Relaxed structures: Hf2S3Se

In Hf2S3Se, every Hf atom was replaced by V, Ge or Mo. Each began in the structure of Hf2S3Se, and the atoms and the lattice relaxed within its symmetry.

Hf2S3Se (Pm), relaxed in LDA (Quantum ESPRESSO):
{"group": "Pm", "cell": {"a": 5.78, "b": 3.596, "c": 6.225, "beta": 90.09}, "sites": [["Hf", "1a", 0.9986, 0, 0.0008], ["Hf", "1b", 0.9958, 0.5, 0.496], ["S", "1a", 0.7496, 0, 0.332], ["S", "1b", 0.2472, 0.5, 0.1654], ["S", "1b", 0.7527, 0.5, 0.8309], ["Se", "1a", 0.2772, 0, 0.6655]]}

V2S3Se (Pm), spin-polarized, relaxed in rVV10 (our DFT code):
{"group": "Pm", "cell": {"a": 5.709, "b": 3.281, "c": 5.923, "beta": 90.23}, "sites": [["S", "1a", 0.332, 0, 0.7507], ["S", "1b", 0.1653, 0.5, 0.2457], ["S", "1b", 0.8294, 0.5, 0.7624], ["Se", "1a", 0.6674, 0, 0.2707], ["V", "1a", 0.0096, 0, 0.9951], ["V", "1b", 0.4868, 0.5, 0.9966]]}

Ge2S3Se (Pm), relaxed in rVV10 (our DFT code):
{"group": "Pm", "cell": {"a": 5.878, "b": 3.542, "c": 6.127, "beta": 90.08}, "sites": [["Ge", "1a", 0.0012, 0, 0.9987], ["Ge", "1b", 0.9978, 0.5, 0.5049], ["S", "1a", 0.7591, 0, 0.6702], ["S", "1b", 0.2371, 0.5, 0.8323], ["S", "1b", 0.7614, 0.5, 0.1667], ["Se", "1a", 0.2644, 0, 0.3367]]}

Ge2S3Se (Pm), relaxed in LDA (Quantum ESPRESSO):
{"group": "Pm", "cell": {"a": 5.711, "b": 3.425, "c": 5.93, "beta": 90.02}, "sites": [["Ge", "1a", 0.0019, 0, 0.9989], ["Ge", "1b", 0.9971, 0.5, 0.5045], ["S", "1a", 0.7566, 0, 0.6705], ["S", "1b", 0.2398, 0.5, 0.8319], ["S", "1b", 0.7595, 0.5, 0.1667], ["Se", "1a", 0.2662, 0, 0.337]]}

Mo2S3Se (Pm), relaxed in r2SCAN+rVV10 (our DFT code):
{"group": "Pm", "cell": {"a": 5.807, "b": 3.21, "c": 6.151, "beta": 90.55}, "sites": [["Mo", "1a", 0.0538, 0, 0.0084], ["Mo", "1b", 0.4401, 0.5, 0.9863], ["S", "1a", 0.3331, 0, 0.7211], ["S", "1b", 0.1645, 0.5, 0.2727], ["S", "1b", 0.8237, 0.5, 0.7918], ["Se", "1a", 0.6752, 0, 0.2408]]}

Mo2S3Se (Pm), relaxed in rVV10 (our DFT code):
{"group": "Pm", "cell": {"a": 5.905, "b": 3.258, "c": 6.09, "beta": 90.58}, "sites": [["Mo", "1a", 0.0534, 0, 0.0073], ["Mo", "1b", 0.4402, 0.5, 0.9859], ["S", "1a", 0.3337, 0, 0.7153], ["S", "1b", 0.1642, 0.5, 0.2771], ["S", "1b", 0.8233, 0.5, 0.7876], ["Se", "1a", 0.6757, 0, 0.2478]]}

Ge2S3Se (Pm), held on the lattice of Hf2S3Se, relaxed in r2SCAN+rVV10 (our DFT code):
{"group": "Pm", "cell": {"a": 5.988, "b": 3.662, "c": 6.336, "beta": 90.14}, "sites": [["Ge", "1a", 0.9985, 0, 0.0019], ["Ge", "1b", 0.0018, 0.5, 0.494], ["S", "1a", 0.7768, 0, 0.3304], ["S", "1b", 0.2201, 0.5, 0.1676], ["S", "1b", 0.7784, 0.5, 0.8321], ["Se", "1a", 0.2456, 0, 0.6646]]}

Ge2S3Se (Pm), held on the lattice of Hf2S3Se, relaxed in rVV10 (our DFT code):
{"group": "Pm", "cell": {"a": 5.965, "b": 3.701, "c": 6.401, "beta": 90.16}, "sites": [["Ge", "1a", 0.9978, 0, 0.0022], ["Ge", "1b", 0.0021, 0.5, 0.4933], ["S", "1a", 0.7677, 0, 0.3302], ["S", "1b", 0.2283, 0.5, 0.1679], ["S", "1b", 0.7687, 0.5, 0.8324], ["Se", "1a", 0.2564, 0, 0.6646]]}
